Relaxed structures: NbPI

In NbPI, every P atom was replaced by N, As or Sb. Each began in the structure of NbPI, and the atoms and the lattice relaxed within its symmetry.

NbAsI (P-6m2), held on the lattice of NbPI, relaxed in rev-vdW-DF2 (VASP):
{"group": "P-6m2", "cell": {"a": 3.716, "c": 12.632}, "sites": [["As", "2g", 0, 0, 0.3805], ["I", "2h", "1/3", "2/3", 0.1512], ["Nb", "1a", 0, 0, 0], ["Nb", "1d", "1/3", "2/3", 0.5]]}
